Monoclinic ZrSn2TeSSe4 from first principles

This crystal was modelled from ZrSn2S2Se4 (Cm; itself made from SnSe2 by substitution) by replacing 50% of the S by Te in an ordered pattern.

r2SCAN+D3(BJ): meta-GGA DFT (VASP), gave the structure
rev-vdW-DF2: plane-wave DFT (VASP), relaxed for itself
vdW-DF2: plane-wave DFT (VASP), at the r2SCAN+D3(BJ) geometry

Computing times, on virtual CPUs of a shared Intel Xeon server
Method | k-points | One run
r2SCAN+D3(BJ) (VASP) | 9×9×4 | not given
r2SCAN+D3(BJ) (GPAW) | 9×9×4 | 12 min on 8 CPUs
rev-vdW-DF2 (VASP) | 9×9×4 | not given
vdW-DF2 (VASP) | 9×9×4 | not given
HSE06+D3(BJ) (VASP) | 5×5×2 | not given
One run is the wall time to compute the 9-atom cell from scratch, at fixed geometry with those k-points, plus any analysis of its bands, orbitals and charges, which differs between methods.

The formation energy's elemental references include the S8 molecule. vdW-DF2 is the second nonlocal van der Waals functional, made for molecules. The density of states is a broadened average over interpolated bands, and can be 20% or more from the value at the Fermi level itself.

The crystal is monoclinic (Cm). Its primitive cell in extended XYZ format, in Å:
9
Lattice="0 -3.7651 0 -7.2302 1.8826 -0.121 2.5656 0 -8.8629" pbc="T T T"
Te -6.169 0 -1.873
S -0.744 0 -4.728
Se -2.305 -1.883 -7.783
Se -2.414 0 -1.337
Se -3.927 -1.883 -4.31
Se 1.584 -1.883 -7.03
Zr 2.345 0 -8.674
Sn -1.481 -1.883 -3.081
Sn -2.983 0 -5.982

Formation energy (eV/atom): r2SCAN+D3(BJ) gives −0.721, rev-vdW-DF2 gives −0.606
Volume per atom (Å³): r2SCAN+D3(BJ) gives 26.94, rev-vdW-DF2 gives 26.84
Density of states within 0.4 eV of E_F (states/eV per atom): r2SCAN+D3(BJ) gives 0.16, rev-vdW-DF2 gives 0.23, vdW-DF2 gives 0.21

It has no band gap in r2SCAN+D3(BJ), and the states at the Fermi level are mainly Se p, Sn s and Zr d.

Its r2SCAN+D3(BJ) energy of mixing from ZrSn2S2Se4 and ZrSn2Te2Se4 in the Cm structure is +17 meV/atom.